Relaxed structures: La2NiSiO6

Hydrostatic pressure was applied to La2NiSiO6. The atoms and the lattice relaxed at each pressure.

La2NiSiO6 (P4/mmm), at 3 GPa, spin-polarized, not the ground state, relaxed in PBEsol (VASP):
{"group": "P4/mmm", "cell": {"a": 3.72, "c": 7.664}, "sites": [["La", "2h", 0.5, 0.5, 0.2648], ["Ni", "1b", 0, 0, 0.5], ["O", "2e", 0, 0.5, 0.5], ["O", "2f", 0, 0.5, 0], ["O", "2g", 0, 0, 0.2231], ["Si", "1a", 0, 0, 0]]}

La2NiSiO6 (P4/mmm), at 9 GPa, spin-polarized, not the ground state, relaxed in PBEsol (VASP):
{"group": "P4/mmm", "cell": {"a": 3.691, "c": 7.586}, "sites": [["La", "2h", 0.5, 0.5, 0.2648], ["Ni", "1b", 0, 0, 0.5], ["O", "2e", 0, 0.5, 0.5], ["O", "2f", 0, 0.5, 0], ["O", "2g", 0, 0, 0.2243], ["Si", "1a", 0, 0, 0]]}
